Relaxed structures: SnGeSSe

The amount of Bi in SnGeSSe was varied, by putting it in place of one Ge atom (next to 2 S and 1 Se) in cells of 32 and 16 atoms. In each cell the atoms and the lattice relaxed.

SnGeSSe (Pm), relaxed in r2SCAN+rVV10 (VASP):
{"group": "Pm", "cell": {"a": 4.529, "b": 3.879, "c": 10.975, "beta": 90.31}, "sites": [["Ge", "1a", 0.6178, 0, 0.3629], ["Ge", "1b", 0.1483, 0.5, 0.1192], ["S", "1a", 0.4837, 0, 0.1497], ["S", "1b", 0.4933, 0.5, 0.8585], ["Se", "1a", 0.987, 0, 0.65], ["Se", "1b", 0.9888, 0.5, 0.3433], ["Sn", "1a", 0.8748, 0, 0.8966], ["Sn", "1b", 0.4063, 0.5, 0.6198]]}

SnGeSSe (Pm), relaxed in rev-vdW-DF2 (VASP):
{"group": "Pm", "cell": {"a": 4.423, "b": 3.942, "c": 11.075, "beta": 90.27}, "sites": [["Ge", "1a", 0.6131, 0, 0.3637], ["Ge", "1b", 0.1461, 0.5, 0.1204], ["S", "1a", 0.4943, 0, 0.1483], ["S", "1b", 0.4795, 0.5, 0.8595], ["Se", "1a", 0.9739, 0, 0.6468], ["Se", "1b", 0.9998, 0.5, 0.3469], ["Sn", "1a", 0.8793, 0, 0.8948], ["Sn", "1b", 0.4141, 0.5, 0.6196]]}

Bi substituting for Ge (next to 2 S and 1 Se) in SnGeSSe (Pm), 12.5% Bi, relaxed in r2SCAN+rVV10 (VASP):
32
Lattice="8.991 0 -0.0343 4.4955 -7.9244 -0.0171 -4.4539 0 -10.9449" pbc="T T T"
Bi 1.027 -5.943 -9.91
Ge 5.126 -5.943 -9.612
Ge 5.171 -2.113 -9.605
Ge 0.675 -1.849 -9.588
S 2.35 -3.585 -9.357
S 6.665 -7.85 -9.306
S 6.665 -4.036 -9.306
S -2.145 -0.377 -9.34
Se 4.38 -5.943 -7.189
Se 8.993 -5.943 -7.24
Se -0.004 -2.018 -7.114
Se 4.492 -1.944 -7.131
Ge 7.316 -7.876 -6.972
Ge 7.316 -4.011 -6.972
Ge 2.773 -3.875 -7.008
Ge -1.723 -0.087 -6.99
Sn 1.814 -5.943 -4.219
Sn 6.278 -5.943 -4.23
Sn 1.817 -1.975 -4.199
Sn 6.312 -1.987 -4.216
Se 8.923 -3.963 -3.894
Se 4.427 0 -3.877
Se 4.425 -7.918 -3.838
Se 4.425 -3.969 -3.838
S 6.792 -5.943 -1.56
S 11.16 -5.943 -1.61
S 2.203 -1.96 -1.575
S 6.699 -2.002 -1.592
Sn 8.492 -3.918 -1.186
Sn 3.997 -0.044 -1.169
Sn 8.336 -0.006 -1.167
Sn 3.841 -3.957 -1.15

Bi substituting for Ge (next to 2 S and 1 Se) in SnGeSSe (Pm), 12.5% Bi, relaxed in rev-vdW-DF2 (VASP):
32
Lattice="8.7249 0 -0.0249 4.3625 -8.0382 -0.0125 -4.334 0 -11.09" pbc="T T T"
Bi 0.85 -6.029 -9.939
Ge 4.97 -6.029 -9.734
Ge 4.998 -2.127 -9.737
Ge 0.635 -1.892 -9.724
S 2.304 -3.741 -9.472
S -2.058 -0.278 -9.46
S 6.531 -7.979 -9.449
S 6.531 -4.079 -9.449
Se 4.348 -6.029 -7.234
Se 8.73 -6.029 -7.229
Se 0.032 -2.037 -7.198
Se 4.394 -1.982 -7.21
Ge 7.02 -8.023 -7.056
Ge 2.676 -3.965 -7.064
Ge 7.02 -4.035 -7.056
Ge -1.686 -0.054 -7.051
Sn 1.811 -6.029 -4.257
Sn 6.169 -6.029 -4.256
Sn 6.181 -2.013 -4.26
Sn 1.818 -2.006 -4.248
Se 8.595 -4.02 -3.959
Se 4.237 -8.036 -3.948
Se 4.237 -4.022 -3.948
Se 4.233 0.001 -3.947
S 10.784 -6.029 -1.607
S 2.068 -1.983 -1.577
S 6.43 -2.036 -1.589
S 6.494 -6.029 -1.539
Sn 3.777 -3.99 -1.218
Sn 8.255 -4 -1.209
Sn 3.892 -0.02 -1.197
Sn 8.139 -0.029 -1.23

Bi substituting for Ge (next to 2 S and 1 Se) in SnGeSSe (Pm), 25% Bi, relaxed in r2SCAN+rVV10 (VASP):
16
Lattice="-4.466 -3.9449 0.0094 4.466 -3.9449 -0.0094 -0.0224 3.9449 11.2398" pbc="T T T"
Bi 0.348 -5.917 1.434
Ge 0.785 -1.972 1.42
S -2.03 -4.132 1.666
S 2.436 -3.758 1.656
Se -0.013 -1.972 3.885
Ge 2.714 -3.978 4.049
Se -0.106 -5.917 4.144
Ge -1.752 -3.912 4.059
Sn -2.659 -1.972 6.986
Sn 1.767 -1.972 6.953
Se -0.13 -3.948 7.28
Se -0.13 0.003 7.28
S -2.346 -1.972 9.591
S 2.139 -1.972 9.591
Sn -0.602 0.017 9.963
Sn 3.864 -0.017 9.953

Bi substituting for Ge (next to 2 S and 1 Se) in SnGeSSe (Pm), 25% Bi, relaxed in rev-vdW-DF2 (VASP):
16
Lattice="-4.3643 -4.0215 -0.0192 4.3643 -4.0215 0.0192 0.05 4.0215 11.2368" pbc="T T T"
Bi 0.463 -6.032 1.35
Ge 0.781 -2.011 1.418
S -1.912 -4.214 1.641
S 2.452 -3.829 1.66
Se 0.063 -2.011 3.936
Se 0.022 -6.032 4.116
Ge -1.675 -4.018 4.08
Ge 2.689 -4.025 4.099
Sn -2.523 -2.011 6.984
Sn 1.772 -2.011 6.962
Se -0.169 -4.036 7.224
Se -0.169 0.015 7.224
S -2.327 -2.011 9.622
S 2.012 -2.011 9.667
Sn -0.539 0.031 9.956
Sn 3.825 -0.031 9.975
